Computed properties of TaCo2Ga (P4/mmm)

This crystal was derived from TaMn2Ga (P4/mmm) by replacing Mn by Co.

Method
r2SCAN: meta-GGA DFT (VASP), gave the structure
PBEsol: plane-wave DFT (Quantum ESPRESSO), relaxed for itself
PET-OMat-S: machine-learned potential, relaxed for itself
SCAN: meta-GGA DFT (VASP), relaxed for itself

Computing times, on virtual CPUs of a shared Intel Xeon server
Method | k-points | One run
r2SCAN (VASP) | 9×9×12 | not given
r2SCAN (GPAW) | 9×9×12 | 85 s on 8 CPUs
PBEsol (Quantum ESPRESSO) | 9×9×12 | not given
r2SCAN+SOC (VASP) | 9×9×12 | not given
SCAN (VASP) | 9×9×12 | not given
v2-sregTM (VASP) | 9×9×12 | not given
RPA@PBEsol (VASP) | n/a | not given
PET-OMat-S | n/a | under 1 s on 1 CPU
PBEsol+DMFT (w2dynamics) | 20×14×14 | not given
One run is the wall time to compute the 4-atom cell from scratch, at fixed geometry with those k-points, plus any analysis of its bands, orbitals and charges, which differs between methods. The RPA's time for a cell covers about twenty starts of its program, on the primitive cell and several k-meshes, which count as one run. DMFT's k-points and times are for primitive cells, which can have fewer atoms, and one run covers its bands and all the iterations of its loop.

r2SCAN tends to overstate a metal's moments. The Fermi velocity is from interpolated bands, which at times puts it 10 to 20% too low. The density of states is a broadened average over interpolated bands, and can be 20% or more from the value at the Fermi level itself. The spins were started parallel, and another order may lie lower.

Structure
The crystal is tetragonal (P4/mmm). Its primitive cell in fractional coordinates:
a, b, c = 4.169, 4.169, 3.028 Å; α, β, γ = 90°, 90°, 90°
Co 0 0.5 0.5
Co 0.5 0 0.5
Ga 0.5 0.5 0
Ta 0 0 0

Properties
Property | r2SCAN | PBEsol | PET-OMat-S | SCAN
Formation energy (eV/atom) | −0.224 | −0.238 | −0.203 | −0.269
Spin moment per atom (μB) | 0.50 | 0.33 | n/a | 0.51
Volume per atom (Å³) | 13.15 | 12.79 | 13.37 | 12.98
Bulk modulus (GPa) | n/a | n/a | 181 | n/a
Density of states at E_F (states/eV per atom) | 0.39 | 0.74 | n/a | 0.37
Mean Fermi velocity (10⁵ m/s) | 3.5 | 2.8 | n/a | 3.8

It has no band gap in r2SCAN, and the states at the Fermi level are mainly Co d and Ta d. r2SCAN-L in the program VASP has no result, as it failed a test of convergence. Dynamical mean-field theory (PBEsol+DMFT in w2dynamics; U = 7.3 eV and J = 0.88 eV on Co d) describes the paramagnet at 600 K. Such results depend on U and J. The paramagnet is a Fermi liquid. It has a mass enhancement of 1.6 and no large unscreened d moment.

Stability
At 0 K, PET-OMat-S finds no imaginary vibration in a supercell of 64 atoms. The RPA's numerical error is about 5 meV per atom in a crystal with a clear gap and 15 in one without (40 in a magnetic metal), or at times three times that, so it doesn't resolve smaller differences. Its formation energies count from magnetic elements whose own energies can be 0.1 to 0.2 eV per atom off. In RPA@PBEsol (VASP), at the r2SCAN geometry and so with some strain energy, this crystal's formation energy from the elements is −0.172 eV/atom.